Relaxed structures: CaPd2GeSi

One point defect at a time was put into CaPd2GeSi: Si vacancy; Ge-on-Pd antisite (4-fold site). The perfect cell has 40 atoms. Its lattice was held, and the atoms relaxed.

CaPd2GeSi (P4/nmm), relaxed in r2SCAN+SOC:
{"group": "P4/nmm", "origin": 2, "cell": {"a": 4.232, "c": 10.111}, "sites": [["Ca", "2c", 0.25, 0.25, 0.75], ["Ge", "2b", 0.25, 0.75, 0.5], ["Pd", "2a", 0.25, 0.75, 0], ["Pd", "2c", 0.25, 0.25, 0.3571], ["Si", "2c", 0.25, 0.25, 0.1213]]}

A neutral Si vacancy in CaPd2GeSi (P4/nmm), 40-atom cell, relaxed in r2SCAN:
{"group": "I4mm", "cell": {"a": 8.465, "c": 20.226}, "sites": [["Ca", "2a", 0, 0, 0.1219], ["Ca", "2a", 0, 0, 0.6238], ["Ca", "4b", 0, 0.5, 0.1286], ["Ca", "8c", 0.2444, 0.2444, 0.8745], ["Ge", "8d", 0, 0.2571, 0.4988], ["Ge", "8d", 0, 0.2722, 0.0012], ["Pd", "2a", 0, 0, 0.4298], ["Pd", "2a", 0, 0, 0.9571], ["Pd", "4b", 0, 0.5, 0.4196], ["Pd", "8c", 0.2482, 0.2482, 0.5724], ["Pd", "8d", 0, 0.2448, 0.25], ["Pd", "8d", 0, 0.2541, 0.7473], ["Si", "2a", 0, 0, 0.3137], ["Si", "4b", 0, 0.5, 0.3048], ["Si", "8c", 0.2493, 0.2493, 0.6899]]}

A neutral Si vacancy in CaPd2GeSi (P4/nmm), 40-atom cell, relaxed in PBEsol:
{"group": "I4mm", "cell": {"a": 8.404, "c": 20.144}, "sites": [["Ca", "2a", 0, 0, 0.1227], ["Ca", "2a", 0, 0, 0.6251], ["Ca", "4b", 0, 0.5, 0.1287], ["Ca", "8c", 0.2445, 0.2445, 0.8739], ["Ge", "8d", 0, 0.2536, 0.4989], ["Ge", "8d", 0, 0.2668, 0.0013], ["Pd", "2a", 0, 0, 0.4287], ["Pd", "2a", 0, 0, 0.9501], ["Pd", "4b", 0, 0.5, 0.4219], ["Pd", "8c", 0.2483, 0.2483, 0.5721], ["Pd", "8d", 0, 0.2459, 0.2499], ["Pd", "8d", 0, 0.2514, 0.7483], ["Si", "2a", 0, 0, 0.3131], ["Si", "4b", 0, 0.5, 0.3061], ["Si", "8c", 0.2492, 0.2492, 0.6895]]}

A neutral Si vacancy in CaPd2GeSi (P4/nmm), 40-atom cell, relaxed in r2SCAN+SOC:
{"group": "I4mm", "cell": {"a": 8.465, "c": 20.223}, "sites": [["Ca", "2a", 0, 0, 0.1219], ["Ca", "2a", 0, 0, 0.6239], ["Ca", "4b", 0, 0.5, 0.1288], ["Ca", "8c", 0.2442, 0.2442, 0.8745], ["Ge", "8d", 0, 0.2572, 0.4988], ["Ge", "8d", 0, 0.2724, 0.0012], ["Pd", "2a", 0, 0, 0.43], ["Pd", "2a", 0, 0, 0.9572], ["Pd", "4b", 0, 0.5, 0.4195], ["Pd", "8c", 0.2482, 0.2482, 0.5723], ["Pd", "8d", 0, 0.2445, 0.2501], ["Pd", "8d", 0, 0.254, 0.7473], ["Si", "2a", 0, 0, 0.3139], ["Si", "4b", 0, 0.5, 0.3048], ["Si", "8c", 0.2493, 0.2493, 0.6898]]}

A neutral Ge-on-Pd antisite (4-fold site) in CaPd2GeSi (P4/nmm), 40-atom cell, relaxed in r2SCAN:
{"group": "I-4m2", "cell": {"a": 8.465, "c": 20.226}, "sites": [["Ca", "8i", 0, 0.2459, 0.8753], ["Ca", "8i", 0, 0.2509, 0.3738], ["Ge", "2a", 0, 0, 0], ["Ge", "2c", 0, 0.5, 0.25], ["Ge", "2d", 0, 0.5, 0.75], ["Ge", "4e", 0, 0, 0.2499], ["Ge", "8h", 0.2495, 0.2505, 0.75], ["Pd", "2b", 0, 0, 0.5], ["Pd", "4f", 0, 0.5, 0.5017], ["Pd", "8g", 0.2445, 0.2445, 0.5], ["Pd", "8i", 0, 0.2492, 0.6785], ["Pd", "8i", 0, 0.2501, 0.1794], ["Si", "8i", 0, 0.2508, 0.5617], ["Si", "8i", 0, 0.2551, 0.0623]]}

A neutral Ge-on-Pd antisite (4-fold site) in CaPd2GeSi (P4/nmm), 40-atom cell, relaxed in PBEsol:
{"group": "I-4m2", "cell": {"a": 8.404, "c": 20.144}, "sites": [["Ca", "8i", 0, 0.2456, 0.3757], ["Ca", "8i", 0, 0.2508, 0.8743], ["Ge", "2b", 0, 0, 0.5], ["Ge", "2c", 0, 0.5, 0.25], ["Ge", "2d", 0, 0.5, 0.75], ["Ge", "4e", 0, 0, 0.25], ["Ge", "8h", 0.2494, 0.2506, 0.25], ["Pd", "2a", 0, 0, 0], ["Pd", "4f", 0, 0.5, 0.002], ["Pd", "8g", 0.2451, 0.2451, 0], ["Pd", "8i", 0, 0.2492, 0.1788], ["Pd", "8i", 0, 0.25, 0.6796], ["Si", "8i", 0, 0.2506, 0.0621], ["Si", "8i", 0, 0.2567, 0.5628]]}

A neutral Ge-on-Pd antisite (4-fold site) in CaPd2GeSi (P4/nmm), 40-atom cell, relaxed in r2SCAN+SOC:
{"group": "I-4m2", "cell": {"a": 8.465, "c": 20.223}, "sites": [["Ca", "8i", 0, 0.246, 0.3753], ["Ca", "8i", 0, 0.2509, 0.8738], ["Ge", "2b", 0, 0, 0.5], ["Ge", "2c", 0, 0.5, 0.25], ["Ge", "2d", 0, 0.5, 0.75], ["Ge", "4e", 0, 0, 0.2501], ["Ge", "8h", 0.2494, 0.2506, 0.25], ["Pd", "2a", 0, 0, 0], ["Pd", "4f", 0, 0.5, 0.0017], ["Pd", "8g", 0.2445, 0.2445, 0], ["Pd", "8i", 0, 0.2493, 0.1786], ["Pd", "8i", 0, 0.25, 0.6795], ["Si", "8i", 0, 0.2508, 0.0617], ["Si", "8i", 0, 0.2551, 0.5624]]}
